Relaxed structures: LaNiRhSn2

Films of LaNiRhSn2 with (100) faces were cut to different thicknesses. Each has the bulk's composition, and bare surfaces. Indices refer to the conventional cell of the ordered crystal (P4/nmm). The in-plane lattice was held at the bulk's, and all atoms relaxed.

LaNiRhSn2 (P4/nmm), relaxed in r2SCAN+rVV10:
{"group": "P4/nmm", "origin": 2, "cell": {"a": 4.434, "c": 10.483}, "sites": [["La", "2c", 0.25, 0.25, 0.7501], ["Ni", "2c", 0.25, 0.25, 0.3747], ["Rh", "2a", 0.25, 0.75, 0], ["Sn", "2b", 0.25, 0.75, 0.5], ["Sn", "2c", 0.25, 0.25, 0.1351]]}

The (100) surface of LaNiRhSn2 (P4/nmm), 4.4 Å film, relaxed in r2SCAN:
10
Lattice="4.4516 0 0 0 10.5322 0 0 0 15.2076" pbc="T T F"
Sn 2.226 9.244 6.038
Sn 0 5.567 6.496
Rh 0 10.511 6.72
La 2.226 2.166 6.777
Ni 2.226 6.871 7.014
Ni 0 3.661 8.193
La 0 8.367 8.431
Rh 2.226 0.021 8.488
Sn 2.226 4.965 8.712
Sn 0 1.288 9.169

The (100) surface of LaNiRhSn2 (P4/nmm), 4.4 Å film, relaxed in PBEsol:
10
Lattice="4.4153 0 0 0 10.4362 0 0 0 15.2076" pbc="T T F"
Sn 2.208 9.143 6.055
La 2.208 2.02 6.637
Sn 0 5.713 6.61
Rh 0 0.074 6.697
Ni 2.208 6.907 7.274
Ni 0 3.529 7.934
Rh 2.208 10.362 8.51
Sn 2.208 4.723 8.597
La 0 8.416 8.571
Sn 0 1.293 9.152

The (100) surface of LaNiRhSn2 (P4/nmm), 4.4 Å film, relaxed in r2SCAN+rVV10:
10
Lattice="4.4344 0 0 0 10.4824 0 0 0 15.2076" pbc="T T F"
Sn 2.217 9.202 6.037
Sn 0 5.538 6.486
Rh 0 10.479 6.719
La 2.217 2.161 6.764
Ni 2.217 6.837 7.014
Ni 0 3.646 8.194
La 0 8.322 8.444
Rh 2.217 0.003 8.489
Sn 2.217 4.944 8.722
Sn 0 1.28 9.171

The (100) surface of LaNiRhSn2 (P4/nmm), 6.6 Å film, relaxed in r2SCAN:
15
Lattice="4.4516 0 0 0 10.5322 0 0 0 17.4152" pbc="T T F"
Sn 2.226 9.233 6.269
La 2.226 2.158 6.394
Sn 0 5.325 6.387
Rh 0 0.016 6.704
Ni 2.226 6.668 6.68
Rh 2.226 0.096 8.708
Sn 0 1.582 8.708
Ni 0 4.024 8.708
Sn 2.226 5.154 8.708
La 0 8.045 8.708
Rh 0 0.016 10.711
Ni 2.226 6.668 10.735
La 2.226 2.158 11.022
Sn 0 5.325 11.028
Sn 2.226 9.233 11.146

The (100) surface of LaNiRhSn2 (P4/nmm), 6.6 Å film, relaxed in PBEsol:
15
Lattice="4.4153 0 0 0 10.4362 0 0 0 17.4152" pbc="T T F"
Sn 2.208 9.127 6.294
La 2.208 2.144 6.425
Sn 0 5.266 6.375
Rh 0 0.016 6.733
Ni 2.208 6.601 6.676
Rh 2.208 0.097 8.708
Sn 0 1.602 8.708
Ni 0 4.018 8.708
Sn 2.208 5.125 8.708
La 0 7.953 8.708
Rh 0 0.016 10.682
Ni 2.208 6.601 10.739
La 2.208 2.144 10.99
Sn 0 5.266 11.04
Sn 2.208 9.127 11.121

The (100) surface of LaNiRhSn2 (P4/nmm), 6.6 Å film, relaxed in r2SCAN+rVV10:
15
Lattice="4.4344 0 0 0 10.4824 0 0 0 17.4152" pbc="T T F"
Sn 2.217 9.182 6.28
La 2.217 2.194 6.41
Sn 0 5.279 6.378
Rh 0 0.011 6.713
Ni 2.217 6.623 6.667
Rh 2.217 0.089 8.708
Sn 0 1.576 8.708
Ni 0 4.008 8.708
Sn 2.217 5.141 8.708
La 0 7.996 8.708
Rh 0 0.011 10.702
Ni 2.217 6.623 10.749
La 2.217 2.194 11.005
Sn 0 5.279 11.038
Sn 2.217 9.182 11.135

The (100) surface of LaNiRhSn2 (P4/nmm), 8.8 Å film, relaxed in r2SCAN:
20
Lattice="4.4516 0 0 0 10.5322 0 0 0 19.6227" pbc="T T F"
Sn 2.226 9.371 6.226
Sn 0 5.187 6.301
Ni 2.226 6.702 6.539
La 2.226 2.327 6.587
Rh 0 0.098 6.822
La 0 7.981 8.33
Sn 2.226 5.249 8.629
Rh 2.226 0.141 8.696
Ni 0 4.04 8.696
Sn 0 1.561 8.959
Sn 2.226 8.971 10.664
Ni 2.226 6.492 10.926
Rh 0 10.391 10.927
Sn 0 5.283 10.994
La 2.226 2.552 11.293
Rh 2.226 10.434 12.801
La 0 8.205 13.036
Ni 0 3.83 13.084
Sn 2.226 5.345 13.321
Sn 0 1.161 13.397

The (100) surface of LaNiRhSn2 (P4/nmm), 8.8 Å film, relaxed in PBEsol:
20
Lattice="4.4153 0 0 0 10.4362 0 0 0 19.6227" pbc="T T F"
Sn 0 5.175 6.298
Sn 2.208 9.293 6.264
La 2.208 2.318 6.649
Ni 2.208 6.668 6.554
Rh 0 0.132 6.866
La 0 7.913 8.34
Sn 2.208 5.229 8.644
Rh 2.208 0.157 8.715
Ni 0 4.031 8.663
Sn 0 1.588 8.998
Sn 2.208 8.848 10.625
Rh 0 10.279 10.908
Sn 0 5.208 10.979
Ni 2.208 6.405 10.96
La 2.208 2.523 11.283
Rh 2.208 10.304 12.757
La 0 8.118 12.974
Ni 0 3.768 13.069
Sn 2.208 5.261 13.325
Sn 0 1.143 13.359

The (100) surface of LaNiRhSn2 (P4/nmm), 8.8 Å film, relaxed in r2SCAN+rVV10:
20
Lattice="4.4344 0 0 0 10.4824 0 0 0 19.6227" pbc="T T F"
Sn 2.217 9.311 6.24
Sn 0 5.16 6.309
Ni 2.217 6.661 6.543
La 2.217 2.323 6.593
Rh 0 0.094 6.83
La 0 7.931 8.352
Sn 2.217 5.221 8.636
Rh 2.217 0.134 8.698
Ni 0 4.021 8.7
Sn 0 1.556 8.96
Sn 2.217 8.926 10.663
Ni 2.217 6.461 10.923
Rh 0 10.348 10.924
Sn 0 5.261 10.987
La 2.217 2.551 11.27
Rh 2.217 10.388 12.792
La 0 8.159 13.03
Ni 0 3.822 13.079
Sn 2.217 5.322 13.314
Sn 0 1.171 13.383
